Computed properties of Y3Ru2In (P4/mmm)

The starting structure is a calculated one from the Open Quantum Materials Database.

Method
Structure relaxed by r2SCAN in our DFT code. Relaxed separately: the hybrid HSE06 (our DFT code), PBEsol (our DFT code) and the machine-learned potential PET-MAD-S 1.6.

Computing times, on virtual CPUs of a shared AMD EPYC server
Method | k-points | One run
r2SCAN (our DFT code) | 12×12×4 | 72 s on 1 CPU
r2SCAN (VASP) | 12×12×4 | not given
PBEsol (our DFT code) | 12×12×4 | 53 s on 1 CPU
v2-sregTM (VASP) | 12×12×4 | not given
r2SCAN (our DFT code, second run) | 12×12×4 | 35 s on 1 CPU
HSE06 (our DFT code) | 10×10×3 | 55 s on 4 CPUs
HSEsol (our DFT code) | 10×10×3 | 50 s on 4 CPUs
PET-MAD-S 1.6 | n/a | under 1 s on 1 CPU
PBEsol+DMFT (w2dynamics) | 10×10×4 | not given
One run is the wall time to compute the 6-atom cell from scratch, at fixed geometry with those k-points, plus any analysis of its bands, orbitals and charges, which differs between methods. DMFT's k-points and times are for primitive cells, which can have fewer atoms, and one run covers its bands and all the iterations of its loop.

HSE06 tends to make a metal's bands too wide and its moments too large, so a GGA is often nearer to measurement. The density of states is a broadened average over interpolated bands, and can be 20% or more from the value at the Fermi level itself. The k-mesh alone can make changes of about 3% in the density of states, so its trend here is hardly resolved.

Structure
The crystal is tetragonal (P4/mmm). Its primitive cell in fractional coordinates:
a, b, c = 3.466, 3.466, 10.956 Å; α, β, γ = 90°, 90°, 90°
Y 0 0 0
Y 0 0 0.3008
Y 0 0 0.6992
Ru 0.5 0.5 0.1573
Ru 0.5 0.5 0.8427
In 0.5 0.5 0.5

Stability
At 0 K, PBEsol finds no imaginary vibration at the zone centre.

Properties
Property | Method and value
Formation energy (eV/atom) | r2SCAN gives −0.473, HSE06 gives −0.548, PBEsol gives −0.388, PET-MAD-S 1.6 gives −0.501
Volume per atom (Å³) | r2SCAN gives 21.93, HSE06 gives 21.82, PBEsol gives 21.22, PET-MAD-S 1.6 gives 21.74
Bulk modulus (GPa) | HSE06 gives 92, PBEsol gives 92, PET-MAD-S 1.6 gives 86
Density of states at E_F (states/eV per atom) | r2SCAN gives 0.51, HSE06 gives 0.42, PBEsol gives 0.53
Shear modulus (GPa) | HSE06 gives 49, PET-MAD-S 1.6 gives 46
Debye temperature from elasticity (K) | HSE06 gives 306, PET-MAD-S 1.6 gives 295

It has no band gap in r2SCAN, and the states at the Fermi level are mainly Y d and Ru d. It has none in HSE06 or HSEsol either. Dynamical mean-field theory (PBEsol+DMFT in w2dynamics; U = 4.7 eV and J = 0.62 eV on Ru d) describes the paramagnet at 600 K. Such results depend on U and J. The paramagnet is a Fermi liquid. It has a mass enhancement of 1.1 and no large unscreened d moment.